Relaxed structures: BaCaZnP2

In BaCaZnP2, one Ca atom in 12 was replaced by Sr or Lu. All runs used one cell of 60 atoms, in which the atoms and the lattice relaxed.

BaCaZnP2 (Cmc21), relaxed in B3PW91 (VASP):
{"group": "Cmc2_1", "cell": {"a": 4.225, "b": 16.884, "c": 7.019}, "sites": [["Ba", "4a", 0, 0.2017, 0.9979], ["Ca", "4a", 0, 0.0259, 0.3045], ["P", "4a", 0, 0.1575, 0.558], ["P", "4a", 0, 0.4458, 0.5115], ["Zn", "4a", 0, 0.4109, 0.1444]]}

BaCaZnP2 (Cmc21), relaxed in optB88-vdW (CP2K):
{"group": "Cmc2_1", "cell": {"a": 4.247, "b": 17.06, "c": 6.969}, "sites": [["Ba", "4a", 0, 0.299, 0.5024], ["Ca", "4a", 0, 0.4755, 0.8053], ["P", "4a", 0, 0.0541, 0.0151], ["P", "4a", 0, 0.342, 0.0504], ["Zn", "4a", 0, 0.0902, 0.6432]]}

Sr substituting for Ca in BaCaZnP2 (Cmc21), 1 in 12, relaxed in r2SCAN (our DFT code):
60
Lattice="6.3389 8.43 7.0424 -6.3389 8.43 7.0424 6.3389 -8.4229 7.0339" pbc="T T T"
Ba 0.003 3.407 3.522
P 2.113 0.903 3.599
Zn 2.113 -1.49 4.54
Ca 0.003 0.423 5.648
Ca 4.223 0.423 5.648
Ba 4.221 -3.42 7.042
Ba -2.109 5.028 7.019
Ba 2.113 5.034 7.021
P 2.113 -0.905 7.108
P 6.333 -0.914 7.111
P -4.226 7.522 7.115
P -0.033 7.513 7.152
P 4.259 7.513 7.152
P 0.006 2.639 7.429
P 4.22 2.639 7.429
P 6.339 -5.8 7.473
Zn 2.113 1.495 8.021
Zn 6.324 1.481 8.021
Ca 4.206 -0.425 9.157
Ca -2.126 7.988 9.185
Ca 2.113 8 9.196
Ca 6.352 7.988 9.185
Ba 0.005 3.42 10.523
Ba 4.221 3.42 10.523
Ba 8.452 3.444 10.472
P 2.113 0.92 10.632
P 6.306 0.927 10.575
Ba -2.116 11.837 10.565
Ba 2.113 11.837 10.647
P -0.009 9.328 10.657
P 4.235 9.328 10.657
P 4.221 -2.619 10.969
P 8.452 -2.61 10.965
P -2.117 5.792 10.99
P 2.113 5.802 10.99
P 6.343 5.792 10.99
Zn 6.319 -1.482 11.535
Zn 2.113 -1.462 11.567
Zn -0.008 6.938 11.581
Zn 4.234 6.938 11.581
Ca -0.002 0.445 12.694
Ca 4.228 0.445 12.694
Sr 8.452 0.51 12.681
Ca 2.113 8.83 12.692
Ba 2.113 5.011 14.073
Ba 6.344 5.01 14.084
Ba -0.004 13.458 14.061
P 4.232 7.516 14.153
P 4.226 2.63 14.515
P 2.113 11.052 14.464
P 8.452 2.68 14.631
Zn 2.113 1.486 15.099
Zn 4.24 9.911 15.064
Zn 6.327 1.492 15.158
Zn 10.577 1.492 15.158
Ca 2.113 8.012 16.187
Ca 6.359 8.005 16.199
P 4.259 9.357 17.617
P 6.343 5.811 18.011
Zn 4.245 6.948 18.578

Sr substituting for Ca in BaCaZnP2 (Cmc21), 1 in 12, relaxed in PBEsol (our DFT code):
60
Lattice="6.2697 8.3046 6.9577 -6.2697 8.3046 6.9577 6.2697 -8.298 6.9498" pbc="T T T"
Ba 0.002 3.368 3.465
P 2.09 0.9 3.56
Zn 2.09 -1.474 4.493
Ca 0.004 0.427 5.581
Ca 4.176 0.427 5.581
Ba 4.174 -3.38 6.939
Ba -2.087 4.943 6.922
Ba 2.09 4.947 6.923
P 2.09 -0.902 7.027
P 6.263 -0.912 7.029
P -4.18 7.402 7.033
P -0.031 7.394 7.066
P 4.211 7.394 7.066
P 0.005 2.617 7.341
P 4.174 2.617 7.341
P 6.27 -5.696 7.384
Zn 2.09 1.477 7.939
Zn 6.256 1.465 7.932
Ca 4.162 -0.432 9.048
Ca -2.103 7.861 9.074
Ca 2.09 7.871 9.084
Ca 6.282 7.861 9.074
Ba 8.36 3.401 10.331
Ba 0.004 3.379 10.381
Ba 4.176 3.379 10.381
Ba -2.092 11.673 10.422
P 2.09 0.915 10.505
P 6.237 0.921 10.452
P -0.009 9.197 10.533
P 4.189 9.197 10.533
Ba 2.09 11.67 10.509
P 4.176 -2.597 10.842
P 8.36 -2.588 10.839
P -2.094 5.689 10.858
P 2.09 5.698 10.858
P 6.274 5.689 10.858
Zn 6.253 -1.463 11.417
Zn 2.09 -1.449 11.439
Zn -0.008 6.828 11.45
Zn 4.188 6.828 11.45
Ca 0 0.449 12.54
Ca 4.18 0.449 12.54
Sr 8.36 0.518 12.53
Ca 2.09 8.705 12.54
Ba 2.09 4.926 13.887
Ba 6.275 4.925 13.897
Ba -0.003 13.248 13.879
P 4.186 7.393 13.987
P 4.18 2.608 14.342
P 2.09 10.903 14.289
P 8.36 2.657 14.46
Zn 2.09 1.471 14.927
Zn 4.193 9.77 14.889
Zn 6.258 1.477 14.981
Zn 10.461 1.477 14.981
Ca 2.09 7.88 15.996
Ca 6.287 7.872 16.006
P 4.212 9.226 17.41
P 6.274 5.708 17.799
Zn 4.197 6.842 18.375

Sr substituting for Ca in BaCaZnP2 (Cmc21), 1 in 12, relaxed in B3PW91 (VASP):
60
Lattice="6.3487 8.4354 7.07 -6.3487 8.4354 7.07 6.3487 -8.4293 7.0626" pbc="T T T"
Ba 0.003 3.403 3.518
P 2.116 0.908 3.619
Zn 2.116 -1.507 4.564
Ca 0.003 0.434 5.683
Ca 4.23 0.434 5.683
Ba -2.113 5.038 7.027
Ba 2.116 5.042 7.032
Ba 4.227 -3.417 7.051
P 2.116 -0.911 7.143
P 6.343 -0.921 7.144
P -4.232 7.522 7.148
P -0.033 7.513 7.182
P 4.265 7.513 7.182
P 6.349 -5.78 7.5
P 0.005 2.664 7.455
P 4.227 2.664 7.455
Zn 2.116 1.51 8.06
Zn 6.335 1.497 8.058
Ca 4.215 -0.438 9.207
Ca -2.128 7.982 9.233
Ca 2.116 7.994 9.244
Ca 6.361 7.982 9.233
Ba 0.004 3.414 10.545
Ba 4.229 3.414 10.545
Ba 8.465 3.44 10.493
P 6.317 0.932 10.625
Ba -2.12 11.838 10.588
P 2.116 0.926 10.679
P -0.009 9.338 10.704
P 4.241 9.338 10.704
Ba 2.116 11.838 10.666
P 4.228 -2.645 11.01
P 8.465 -2.635 11.01
P -2.12 5.771 11.03
P 2.116 5.781 11.028
P 6.353 5.771 11.03
Zn 2.116 -1.479 11.619
Zn 6.33 -1.497 11.593
Zn -0.008 6.926 11.632
Zn 4.24 6.926 11.632
Sr 8.465 0.516 12.743
Ca -0.001 0.457 12.758
Ca 4.233 0.457 12.758
Ca 2.116 8.847 12.754
Ba 2.116 5.019 14.107
Ba 6.354 5.019 14.121
Ba -0.004 13.474 14.097
P 4.238 7.514 14.214
P 2.116 11.084 14.515
P 4.233 2.656 14.57
P 8.465 2.703 14.681
Zn 4.246 9.932 15.128
Zn 2.116 1.502 15.167
Zn 6.337 1.508 15.222
Zn 10.592 1.508 15.222
Ca 2.116 8.003 16.266
Ca 6.366 7.998 16.277
P 4.264 9.368 17.695
P 6.353 5.791 18.08
Zn 4.251 6.938 18.663

Sr substituting for Ca in BaCaZnP2 (Cmc21), 1 in 12, relaxed in HSE06 (VASP):
60
Lattice="6.3481 8.4253 7.0617 -6.3481 8.4253 7.0617 6.3481 -8.4145 7.0486" pbc="T T T"
Ba 0.003 3.401 3.517
P 2.116 0.91 3.613
Zn 2.116 -1.502 4.555
Ca 0.003 0.432 5.67
Ca 4.229 0.432 5.67
Ba 4.227 -3.41 7.041
Ba -2.113 5.032 7.022
Ba 2.116 5.036 7.026
P 2.116 -0.91 7.131
P 6.342 -0.92 7.133
P -4.232 7.511 7.14
P -0.032 7.503 7.173
P 4.264 7.503 7.173
P 0.005 2.66 7.446
P 4.227 2.66 7.446
P 6.348 -5.772 7.488
Zn 2.116 1.509 8.046
Zn 6.335 1.496 8.044
Ca 4.215 -0.431 9.189
Ca -2.128 7.977 9.217
Ca 2.116 7.988 9.227
Ca 6.36 7.977 9.217
Ba 0.004 3.414 10.533
Ba 4.228 3.414 10.533
Ba 8.464 3.439 10.481
P 6.317 0.936 10.608
Ba -2.119 11.826 10.578
P 2.116 0.93 10.661
P -0.009 9.33 10.689
P 4.241 9.33 10.689
Ba 2.116 11.825 10.656
P 4.228 -2.634 10.996
P 8.464 -2.625 10.995
P -2.12 5.769 11.017
P 2.116 5.779 11.016
P 6.352 5.769 11.017
Zn 2.116 -1.473 11.599
Zn 6.33 -1.489 11.575
Zn -0.008 6.921 11.614
Zn 4.24 6.921 11.614
Ca -0.001 0.458 12.733
Ca 4.233 0.458 12.733
Sr 8.464 0.518 12.72
Ca 2.116 8.835 12.733
Ba 2.116 5.016 14.091
Ba 6.353 5.015 14.103
Ba -0.004 13.458 14.083
P 4.238 7.506 14.195
P 4.232 2.654 14.55
P 2.116 11.069 14.498
P 8.464 2.7 14.66
Zn 2.116 1.504 15.141
Zn 4.246 9.922 15.105
Zn 6.337 1.51 15.196
Zn 10.591 1.51 15.196
Ca 2.116 8 16.239
Ca 6.365 7.994 16.25
P 4.263 9.361 17.67
P 6.352 5.791 18.057
Zn 4.25 6.936 18.636

Sr substituting for Ca in BaCaZnP2 (Cmc21), 1 in 12, relaxed in optB88-vdW (CP2K):
60
Lattice="6.3821 8.527 7.0115 -6.3821 8.527 7.0115 6.3821 -8.5249 7.0091" pbc="T T T"
Ba 0.002 3.429 3.521
P 2.127 0.921 3.616
Zn 2.127 -1.548 4.521
Ca 0 0.414 5.643
Ca 4.254 0.414 5.643
Ba 4.253 -3.441 7.023
Ba -2.127 5.102 7.007
Ba 2.127 5.105 7.013
P 2.127 -0.923 7.109
P 6.378 -0.93 7.111
P -4.255 7.606 7.115
P -0.036 7.592 7.15
P 4.291 7.592 7.15
P 0.006 2.701 7.343
P 4.249 2.701 7.343
P 6.383 -5.834 7.384
Zn 2.127 1.54 7.99
Zn 6.367 1.536 7.994
Ca 4.237 -0.424 9.141
Ca -2.141 8.097 9.161
Ca 2.127 8.106 9.174
Ca 6.395 8.097 9.161
Ba 8.509 3.46 10.45
Ba 0.005 3.434 10.496
Ba 4.25 3.434 10.496
Ba -2.13 11.956 10.532
P 2.127 0.928 10.618
P 6.347 0.939 10.563
P -0.008 9.44 10.636
P 4.262 9.44 10.636
Ba 2.127 11.955 10.599
P 4.25 -2.69 10.87
P 8.509 -2.676 10.874
P -2.131 5.825 10.882
P 2.127 5.832 10.881
P 6.386 5.825 10.882
Zn 2.127 -1.529 11.524
Zn 6.361 -1.541 11.509
Zn -0.008 6.975 11.526
Zn 4.263 6.975 11.526
Sr 8.509 0.483 12.646
Ca 0.003 0.433 12.659
Ca 4.252 0.433 12.659
Ca 2.127 8.922 12.656
Ba 2.127 5.087 14.024
Ba 6.384 5.086 14.035
Ba 0 13.629 14.019
P 4.259 7.597 14.123
P 4.254 2.693 14.395
P 2.127 11.211 14.354
P 8.509 2.746 14.503
Zn 2.127 1.545 15.048
Zn 4.27 10.063 15.005
Zn 6.371 1.542 15.076
Zn 10.648 1.542 15.076
Ca 2.127 8.11 16.139
Ca 6.399 8.102 16.152
P 4.29 9.466 17.574
P 6.386 5.837 17.882
Zn 4.276 6.986 18.52

Lu substituting for Ca in BaCaZnP2 (Cmc21), 1 in 12, relaxed in r2SCAN (our DFT code):
60
Lattice="6.3288 8.4295 6.9347 -6.3288 8.4295 6.9347 6.3288 -8.4418 6.9495" pbc="T T T"
P 2.11 0.915 3.549
Ba 0.003 3.401 3.473
Zn 2.11 -1.49 4.469
Ca 0.003 0.421 5.571
Ca 4.216 0.421 5.571
Ba 4.227 -3.391 6.953
P 2.11 -0.921 7.03
P 6.334 -0.907 7.019
Ba -2.103 5.023 6.956
Ba 2.11 4.985 6.98
Ba 6.323 5.023 6.956
P -4.219 7.513 7.017
P 0.061 7.542 6.975
P 4.158 7.542 6.975
P 6.327 -5.817 7.338
P -0.01 2.607 7.385
P 4.229 2.607 7.385
Zn 6.35 1.496 7.919
Zn 2.11 1.478 7.969
Ca 4.237 -0.407 9.047
Ca -2.112 8.017 9.031
Ca 2.11 7.999 9.047
Ca 6.331 8.017 9.031
Ba 8.438 3.421 10.422
Ba -2.112 11.831 10.407
Ba 2.11 11.839 10.356
P 2.11 0.899 10.5
Ba -0.007 3.389 10.468
Ba 4.227 3.389 10.468
P 0.006 9.352 10.462
P 4.213 9.352 10.462
P 6.391 0.889 10.562
P 4.224 -2.631 10.815
P 8.438 -2.632 10.841
P -2.105 5.813 10.805
P 2.11 5.796 10.808
P 6.324 5.813 10.805
Zn 2.11 -1.507 11.406
Zn 6.329 -1.527 11.395
Zn 0.002 6.932 11.398
Zn 4.217 6.932 11.398
Ca 0.001 0.395 12.51
Ca 4.218 0.395 12.51
Lu 8.438 0.362 12.528
Ca 2.11 8.855 12.491
Ba 2.11 5.02 13.893
Ba 6.321 5.038 13.887
P 4.214 7.523 13.953
P 8.438 2.53 14.156
P 4.221 2.612 14.273
P 2.11 11.063 14.27
Zn 2.11 1.487 14.873
Zn 6.314 1.486 14.867
Zn 10.562 1.486 14.867
Zn 4.198 9.926 14.854
Ca 2.11 7.989 15.967
Ca 6.311 8.023 15.981
P 4.157 9.319 17.496
P 6.324 5.798 17.75
Zn 4.219 6.903 18.329

Lu substituting for Ca in BaCaZnP2 (Cmc21), 1 in 12, relaxed in PBEsol (our DFT code):
60
Lattice="6.2635 8.3056 6.8486 -6.2635 8.3056 6.8486 6.2635 -8.3172 6.8627" pbc="T T T"
Ba 0.003 3.36 3.413
P 2.088 0.911 3.508
Zn 2.088 -1.472 4.419
Ca 0.001 0.426 5.503
Ca 4.174 0.426 5.503
Ba 4.183 -3.348 6.852
P 2.088 -0.914 6.946
P 6.268 -0.903 6.936
Ba -2.083 4.938 6.857
Ba 2.088 4.905 6.882
Ba 6.259 4.938 6.857
P -4.176 7.394 6.934
P 0.056 7.421 6.894
P 4.12 7.421 6.894
P 6.262 -5.712 7.244
P -0.009 2.586 7.296
P 4.185 2.586 7.296
Zn 6.285 1.479 7.847
Zn 2.088 1.466 7.875
Ca 4.19 -0.41 8.935
Ca -2.089 7.89 8.919
Ca 2.088 7.875 8.933
Ca 6.264 7.89 8.919
Ba 2.088 11.675 10.206
Ba -0.006 3.348 10.326
Ba 4.182 3.348 10.326
Ba 8.351 3.379 10.286
P 0.007 9.224 10.336
P 4.169 9.224 10.336
Ba -2.091 11.666 10.262
P 2.088 0.894 10.376
P 6.322 0.887 10.429
P 4.179 -2.612 10.681
P 8.351 -2.61 10.711
P -2.084 5.711 10.671
P 2.088 5.694 10.672
P 6.259 5.711 10.671
Zn 2.088 -1.491 11.272
Zn 6.261 -1.51 11.261
Zn 0.003 6.827 11.263
Zn 4.173 6.827 11.263
Ca 2.088 8.739 12.34
Ca 0.001 0.397 12.355
Ca 4.175 0.397 12.355
Lu 8.351 0.359 12.368
Ba 2.088 4.938 13.703
Ba 6.256 4.957 13.7
P 4.171 7.402 13.784
P 8.351 2.513 13.979
P 4.177 2.593 14.092
P 2.088 10.918 14.101
Zn 2.088 1.47 14.693
Zn 6.251 1.469 14.682
Zn 10.451 1.469 14.682
Zn 4.155 9.785 14.695
Ca 2.088 7.859 15.769
Ca 6.249 7.895 15.783
P 4.117 9.192 17.278
P 6.26 5.694 17.529
Zn 4.178 6.796 18.109

Lu substituting for Ca in BaCaZnP2 (Cmc21), 1 in 12, relaxed in HSE06 (our DFT code):
60
Lattice="6.3407 8.4325 6.9419 -6.3407 8.4325 6.9419 6.3407 -8.4435 6.955" pbc="T T T"
Ba 0.003 3.397 3.464
P 2.114 0.921 3.556
Zn 2.114 -1.507 4.478
Ca 0.003 0.43 5.586
Ca 4.224 0.43 5.586
Ba 4.235 -3.385 6.947
P 2.114 -0.924 7.037
P 6.345 -0.911 7.029
Ba -2.109 5.03 6.952
Ba 2.114 4.995 6.975
Ba 6.336 5.03 6.952
P -4.227 7.513 7.027
P 0.06 7.541 6.985
P 4.167 7.541 6.985
P 6.339 -5.798 7.339
P -0.01 2.628 7.388
P 4.237 2.628 7.388
Zn 6.362 1.513 7.935
Zn 2.114 1.5 7.978
Ca 4.241 -0.415 9.062
Ca -2.118 8.014 9.052
Ca 2.114 7.997 9.066
Ca 6.345 8.014 9.052
Ba 8.454 3.418 10.42
Ba -2.116 11.829 10.406
Ba 2.114 11.834 10.363
P 2.114 0.904 10.513
Ba -0.006 3.387 10.465
Ba 4.233 3.387 10.465
P 0.005 9.359 10.476
P 4.222 9.359 10.476
P 6.402 0.894 10.569
P 4.229 -2.652 10.82
P 8.454 -2.65 10.849
P -2.109 5.795 10.81
P 2.114 5.78 10.814
P 6.337 5.795 10.81
Zn 2.114 -1.523 11.42
Zn 6.336 -1.546 11.405
Zn 0.001 6.918 11.413
Zn 4.226 6.918 11.413
Ca 0.002 0.405 12.531
Ca 4.225 0.405 12.531
Lu 8.454 0.369 12.546
Ca 2.114 8.865 12.514
Ba 2.114 5.029 13.893
Ba 6.333 5.048 13.889
P 4.223 7.521 13.971
P 8.454 2.553 14.171
P 4.229 2.635 14.281
P 2.114 11.086 14.281
Zn 2.114 1.508 14.892
Zn 6.326 1.506 14.888
Zn 10.583 1.506 14.888
Zn 4.206 9.946 14.877
Ca 2.114 7.983 15.989
Ca 6.327 8.017 16.004
P 4.166 9.327 17.511
P 6.339 5.781 17.762
Zn 4.232 6.887 18.347
